Relaxed structures: Zn2SSe

The amount of Cl in Zn2SSe was varied, by putting it in place of one Se atom (site 3 of 3) in cells of 36 and 24 atoms. In each cell the atoms and the lattice relaxed.

Zn2SSe (P3m1), relaxed in PBE (VASP):
{"group": "P3m1", "cell": {"a": 3.951, "c": 19.408}, "sites": [["S", "1b", "1/3", "2/3", 0.9539], ["S", "1c", "2/3", "1/3", 0.4608], ["S", "1c", "2/3", "1/3", 0.7943], ["Se", "1a", 0, 0, 0.12], ["Se", "1a", 0, 0, 0.6268], ["Se", "1b", "1/3", "2/3", 0.2933], ["Zn", "1a", 0, 0, 0.4986], ["Zn", "1a", 0, 0, 0.9918], ["Zn", "1b", "1/3", "2/3", 0.1659], ["Zn", "1b", "1/3", "2/3", 0.8321], ["Zn", "1c", "2/3", "1/3", 0.3394], ["Zn", "1c", "2/3", "1/3", 0.673]]}

Cl substituting for Se (site 3 of 3) in Zn2SSe (P3m1), 11.1% Cl, relaxed in PBE (VASP):
{"group": "P31m", "cell": {"a": 6.871, "c": 19.566}, "sites": [["Cl", "1a", 0, 0, 0.8773], ["S", "3c", 0, 0.3329, 0.2064], ["S", "3c", 0, 0.3336, 0.5381], ["S", "3c", 0, 0.6653, 0.0471], ["Se", "1a", 0, 0, 0.3729], ["Se", "2b", "1/3", "2/3", 0.3727], ["Se", "2b", "1/3", "2/3", 0.8814], ["Se", "3c", 0, 0.6691, 0.7049], ["Zn", "1a", 0, 0, 0.0232], ["Zn", "1a", 0, 0, 0.5004], ["Zn", "2b", "1/3", "2/3", 0.0113], ["Zn", "2b", "1/3", "2/3", 0.5001], ["Zn", "3c", 0, 0.3332, 0.3274], ["Zn", "3c", 0, 0.3357, 0.6579], ["Zn", "3c", 0, 0.6513, 0.8299], ["Zn", "3c", 0, 0.6655, 0.1699]]}

Cl substituting for Se (site 3 of 3) in Zn2SSe (P3m1), 16.7% Cl, relaxed in PBE (VASP):
24
Lattice="3.9434 0 0 -1.9717 3.4151 0 0 0 39.5976" pbc="T T T"
Cl 0 0 1.878
Zn 0 2.277 3.507
Se 0 2.277 6.106
Zn 1.972 1.138 7.029
S 1.972 1.138 9.393
Zn 0 0 10.125
Se 0 0 12.619
Zn 1.972 1.138 13.515
S 1.972 1.138 15.874
Zn 0 2.277 16.605
S 0 2.277 18.975
Zn 0 0 19.705
Se 0 0 22.201
Zn 0 2.277 23.089
Se 0 2.277 25.569
Zn 1.972 1.138 26.461
S 1.972 1.138 28.824
Zn 0 0 29.552
Se 0 0 32.049
Zn 1.972 1.138 32.942
S 1.972 1.138 35.305
Zn 0 2.277 36.034
S 0 2.277 38.41
Zn 0 0 39.104
